Relaxed structures: Ag3TeS3

In Ag3TeS3, one S atom in 12 (site 3 of 3) was replaced by P or Cl. All runs used one cell of 28 atoms, in which the atoms and the lattice relaxed.

Ag3TeS3 (P21/m), relaxed in r2SCAN (our DFT code):
{"group": "P2_1/m", "cell": {"a": 8.097, "b": 4.834, "c": 8.428, "beta": 97.74}, "sites": [["Ag", "2e", 0.0527, 0.75, 0.174], ["Ag", "2e", 0.1507, 0.75, 0.6091], ["Ag", "2e", 0.333, 0.25, 0.8986], ["S", "2e", 0.1119, 0.25, 0.5833], ["S", "2e", 0.1542, 0.25, 0.1337], ["S", "2e", 0.3981, 0.75, 0.8197], ["Te", "2e", 0.383, 0.25, 0.3614]]}

Ag3TeS3 (P21/m), relaxed in BEEF-vdW (VASP):
{"group": "P2_1/m", "cell": {"a": 8.323, "b": 4.912, "c": 8.586, "beta": 97.44}, "sites": [["Ag", "2e", 0.063, 0.75, 0.1806], ["Ag", "2e", 0.1514, 0.75, 0.6057], ["Ag", "2e", 0.3311, 0.25, 0.8963], ["S", "2e", 0.1086, 0.25, 0.584], ["S", "2e", 0.1647, 0.25, 0.1369], ["S", "2e", 0.3967, 0.75, 0.8136], ["Te", "2e", 0.3871, 0.25, 0.3615]]}

Ag3TeS3 (P21/m), relaxed in HSE06 (our DFT code):
{"group": "P2_1/m", "cell": {"a": 8.234, "b": 4.817, "c": 8.542, "beta": 97.67}, "sites": [["Ag", "2e", 0.0623, 0.75, 0.1815], ["Ag", "2e", 0.1518, 0.75, 0.6031], ["Ag", "2e", 0.3344, 0.25, 0.8982], ["S", "2e", 0.1039, 0.25, 0.5819], ["S", "2e", 0.1645, 0.25, 0.1337], ["S", "2e", 0.3942, 0.75, 0.8101], ["Te", "2e", 0.3849, 0.25, 0.3554]]}

P substituting for S (site 3 of 3) in Ag3TeS3 (P21/m), 1 in 12, relaxed in r2SCAN (our DFT code):
28
Lattice="-8.0332 4.7682 -0.0944 8.0332 4.7682 0.0944 1.1201 4.7682 -8.4969" pbc="T T T"
Ag -1.834 8.344 -7.918
Ag 6.368 8.344 -7.654
S 2.183 5.968 -7.315
S 2.183 10.721 -7.315
S -2.294 5.936 -7.018
Ag 1.155 8.344 -6.958
S -2.294 10.752 -7.018
Ag 1.21 13.113 -6.91
Te 3.771 5.984 -5.404
Te 3.771 10.704 -5.404
Ag -0.524 5.93 -5.31
Ag -0.524 10.759 -5.31
S -0.351 8.344 -4.855
P -0.133 3.576 -4.74
S 1.296 5.888 -3.639
S 1.296 10.8 -3.639
Te -2.41 3.576 -3.277
Ag 1.575 8.344 -3.214
Ag 1.691 3.576 -3.137
Te -2.636 8.344 -3.089
S 3.403 8.344 -1.557
Ag -0.098 1.18 -1.45
S 3.433 3.576 -1.402
Ag -0.098 5.972 -1.45
S -1.059 3.576 -1.179
S -1.056 8.344 -1.168
Ag -5.187 5.901 -0.861
Ag 2.847 6.02 -0.767

P substituting for S (site 3 of 3) in Ag3TeS3 (P21/m), 1 in 12, relaxed in PBEsol (our DFT code):
28
Lattice="-7.9348 4.5902 -0.0979 7.9348 4.5902 0.0979 1.1019 4.5902 -8.4265" pbc="T T T"
Ag -1.808 8.033 -7.931
Ag 6.272 8.033 -7.668
S 2.154 5.758 -7.233
S 2.154 10.308 -7.233
S -2.303 5.718 -6.969
Ag 0.982 8.033 -6.982
S -2.303 10.348 -6.969
Ag 1.101 12.623 -6.94
Ag -0.383 5.725 -5.498
Ag -0.383 10.34 -5.498
Te -4.192 5.707 -5.296
Te 3.743 5.768 -5.198
P -0.098 3.443 -4.692
S -0.448 8.033 -4.714
S 1.32 5.687 -3.704
S 1.32 10.378 -3.704
Te 5.509 8.033 -3.266
Te -2.649 8.033 -3.225
Ag 1.611 3.443 -2.969
Ag 1.349 8.033 -2.861
S 3.398 8.033 -1.534
Ag 0.016 1.14 -1.401
S 3.405 3.443 -1.354
Ag 0.016 5.745 -1.401
S -1.016 3.443 -1.175
S -1.046 8.033 -1.168
Ag -5.115 5.678 -0.744
Ag 2.819 5.797 -0.646

P substituting for S (site 3 of 3) in Ag3TeS3 (P21/m), 1 in 12, relaxed in BEEF-vdW (VASP):
28
Lattice="-8.2589 4.8718 -0.1205 8.2589 4.8718 0.1205 1.1251 4.8718 -8.5944" pbc="T T T"
Ag -1.866 8.526 -7.908
Ag 6.545 8.526 -7.69
S 2.322 6.086 -7.379
S 2.322 10.965 -7.379
S -2.368 6.051 -7.056
S -2.368 11 -7.056
Ag 1.371 8.526 -6.971
Ag 1.287 13.397 -6.904
Te 3.896 6.117 -5.453
Te 3.896 10.934 -5.453
Ag -0.583 6.054 -5.305
Ag -0.583 10.997 -5.305
S -0.334 8.526 -4.999
P -0.155 3.654 -4.787
S 1.286 5.997 -3.652
S 1.286 11.055 -3.652
Ag 1.647 8.526 -3.371
Te -2.58 3.654 -3.298
Ag 1.732 3.654 -3.21
Te -2.743 8.526 -3.147
S 3.482 8.526 -1.651
Ag -0.242 1.218 -1.517
S 3.537 3.654 -1.474
Ag -0.242 6.09 -1.517
S -1.204 3.654 -1.216
S -1.157 8.526 -1.221
Ag -5.343 6.017 -0.936
Ag 2.916 6.163 -0.816
